Relaxed structures: Ga3PO7

One point defect at a time was put into Ga3PO7: O vacancy (1-fold site); Ga vacancy; Li interstitial. The perfect cell has 33 atoms. Its lattice was held, and the atoms relaxed.

Ga3PO7 (R3m), relaxed in LDA (VASP):
{"group": "R3m", "cell": {"a": 7.843, "c": 6.702}, "sites": [["Ga", "9b", 0.2033, 0.4066, 0.3811], ["O", "3a", 0, 0, 0.8878], ["O", "9b", 0.0796, 0.5398, 0.2764], ["O", "9b", 0.1078, 0.2155, 0.1826], ["P", "3a", 0, 0, 0.1236]]}

A neutral O vacancy (1-fold site) in Ga3PO7 (R3m), 33-atom cell, relaxed in LDA (VASP):
{"group": "P3m1", "cell": {"a": 7.843, "c": 6.702}, "sites": [["Ga", "3d", 0.0709, 0.5354, 0.9498], ["Ga", "3d", 0.1324, 0.2648, 0.2839], ["Ga", "3d", 0.4008, 0.2004, 0.6208], ["O", "1b", "1/3", "2/3", 0.7784], ["O", "1c", "2/3", "1/3", 0.4452], ["O", "3d", 0.2071, 0.4142, 0.0557], ["O", "3d", 0.2154, 0.1077, 0.824], ["O", "3d", 0.2256, 0.4512, 0.4839], ["O", "3d", 0.2499, 0.125, 0.3814], ["O", "3d", 0.5394, 0.0787, 0.7197], ["O", "3d", 0.5588, 0.1177, 0.1503], ["P", "1a", 0, 0, 0.9071], ["P", "1b", "1/3", "2/3", 0.5437], ["P", "1c", "2/3", "1/3", 0.2104]]}

A neutral Ga vacancy in Ga3PO7 (R3m), 33-atom cell, spin-polarized, relaxed in LDA (VASP):
32
Lattice="0 0 -6.702 -3.9214 -6.792 0 -3.9214 6.792 0" pbc="T T T"
Ga -3.921 0.535 -6.41
Ga -5.457 3.195 -6.414
Ga -2.386 3.195 -6.414
P -3.921 6.669 -5.929
O -6.58 -0.927 -5.614
O -1.262 -0.927 -5.614
O -3.921 -5.559 -5.261
O -3.921 2.306 -5.133
O -5.389 -3.182 -4.865
O -2.453 -3.182 -4.865
O -3.921 -0.548 -4.931
Ga -5.431 -1.419 -4.227
Ga -2.411 -1.419 -4.227
Ga -3.921 -4.089 -4.139
P -3.921 2.317 -3.565
O -5.2 1.606 -3.146
O -2.642 1.606 -3.146
O -3.921 -2.267 -3.027
O -3.921 3.752 -3.02
O -6.215 -0.774 -2.723
O -1.627 -0.774 -2.723
O -3.921 -5.022 -2.557
Ga -6.362 0.848 -1.853
Ga -1.481 0.848 -1.853
P -3.921 -2.21 -1.451
O -3.921 -0.715 -1.117
O -5.176 -2.921 -1.006
O -2.667 -2.921 -1.006
O -3.921 -6.693 -0.759
O -3.921 4.004 -0.362
O -5.433 1.425 -0.339
O -2.409 1.425 -0.339

A neutral Li interstitial in Ga3PO7 (R3m), 33-atom cell, relaxed in LDA (VASP):
34
Lattice="0 0 -6.702 -3.9214 -6.792 0 -3.9214 6.792 0" pbc="T T T"
Ga -3.876 0.518 -6.404
Ga -5.408 3.134 -6.442
Ga -2.376 3.087 -6.4
P -0.038 0.018 -5.94
O -6.577 -0.72 -5.572
O -3.948 -5.323 -5.528
O -1.275 -0.746 -5.541
O -3.921 2.264 -5.293
O -2.473 -3.103 -4.975
O -5.448 -3.102 -4.874
O -3.957 -0.523 -4.879
Ga -3.936 -4.002 -4.228
Ga -5.486 -1.358 -4.151
Ga -2.424 -1.384 -4.233
P -3.99 2.301 -3.715
O -5.286 1.579 -3.391
O -4.022 3.784 -3.389
O -2.752 1.592 -3.238
O -3.917 -2.265 -3.036
O -3.983 -5.024 -2.683
O -1.56 -0.822 -2.692
O -6.356 -0.862 -2.565
Ga -1.567 0.907 -1.995
Ga -6.361 0.99 -2.01
Ga -4.045 5.013 -2.013
P -3.832 -2.309 -1.477
O -2.544 -3.032 -1.16
O -5.118 -2.975 -0.989
O -3.928 -0.861 -0.998
O -0.011 0.008 -0.807
Li -5.849 -1.171 -0.61
O -5.393 1.37 -0.461
O -3.864 3.99 -0.461
O -2.392 1.376 -0.418
